Relaxed structures: TeO2

Biaxial strain was applied to TeO2 in the (110) plane. Positive strain is tensile. The atoms and the rest of the lattice relaxed, so that the only stress is the imposed one.

TeO2 (P41212), -1% biaxial strain in the (110) plane, relaxed in r2SCAN:
{"group": "C222_1", "cell": {"a": 6.784, "b": 6.857, "c": 7.626}, "sites": [["O", "8c", 0.0601, 0.2003, 0.5644], ["O", "8c", 0.1981, 0.4396, 0.3143], ["Te", "4a", 0.0249, 0.5, 0.5], ["Te", "4b", 0, 0.0283, 0.75]]}

TeO2 (P41212), -2% biaxial strain in the (110) plane, relaxed in r2SCAN:
{"group": "C222_1", "cell": {"a": 6.715, "b": 6.861, "c": 7.549}, "sites": [["O", "8c", 0.0588, 0.2002, 0.5629], ["O", "8c", 0.1959, 0.4405, 0.3128], ["Te", "4a", 0.0198, 0.5, 0.5], ["Te", "4b", 0, 0.0267, 0.75]]}

TeO2 (P41212), -2% biaxial strain in the (110) plane, relaxed in PBEsol:
{"group": "C222_1", "cell": {"a": 6.703, "b": 6.84, "c": 7.319}, "sites": [["O", "8c", 0.0527, 0.1958, 0.5546], ["O", "8c", 0.1923, 0.4467, 0.3048], ["Te", "4a", 0.0096, 0.5, 0.5], ["Te", "4b", 0, 0.0161, 0.75]]}

TeO2 (P41212), -3% biaxial strain in the (110) plane, relaxed in r2SCAN:
{"group": "C222_1", "cell": {"a": 6.647, "b": 6.866, "c": 7.472}, "sites": [["O", "8c", 0.0577, 0.2001, 0.5615], ["O", "8c", 0.194, 0.4412, 0.3115], ["Te", "4a", 0.0147, 0.5, 0.5], ["Te", "4b", 0, 0.0251, 0.75]]}

TeO2 (P41212), -3% biaxial strain in the (110) plane, relaxed in PBEsol:
{"group": "C222_1", "cell": {"a": 6.635, "b": 6.842, "c": 7.244}, "sites": [["O", "8c", 0.0521, 0.1958, 0.5536], ["O", "8c", 0.1909, 0.4467, 0.3041], ["Te", "4a", 0.0042, 0.5, 0.5], ["Te", "4b", 0, 0.0139, 0.75]]}

TeO2 (P41212), -3% biaxial strain in the (110) plane, relaxed in r2SCAN+D3(BJ):
{"group": "C222_1", "cell": {"a": 6.586, "b": 6.805, "c": 7.414}, "sites": [["O", "8c", 0.0574, 0.1987, 0.5605], ["O", "8c", 0.1928, 0.4413, 0.3106], ["Te", "4a", 0.0104, 0.5, 0.5], ["Te", "4b", 0, 0.0205, 0.75]]}

TeO2 (P41212), -3% biaxial strain in the (110) plane, other dimensions held, relaxed in r2SCAN:
{"group": "C222_1", "cell": {"a": 6.647, "b": 6.853, "c": 7.472}, "sites": [["O", "8c", 0.0578, 0.1998, 0.5615], ["O", "8c", 0.194, 0.4412, 0.3115], ["Te", "4a", 0.0147, 0.5, 0.5], ["Te", "4b", 0, 0.0244, 0.75]]}

TeO2 (P41212), -3% biaxial strain in the (110) plane, other dimensions held, relaxed in PBEsol:
{"group": "C222_1", "cell": {"a": 6.635, "b": 6.84, "c": 7.244}, "sites": [["O", "8c", 0.0521, 0.1958, 0.5536], ["O", "8c", 0.1909, 0.4467, 0.3041], ["Te", "4a", 0.0042, 0.5, 0.5], ["Te", "4b", 0, 0.0139, 0.75]]}
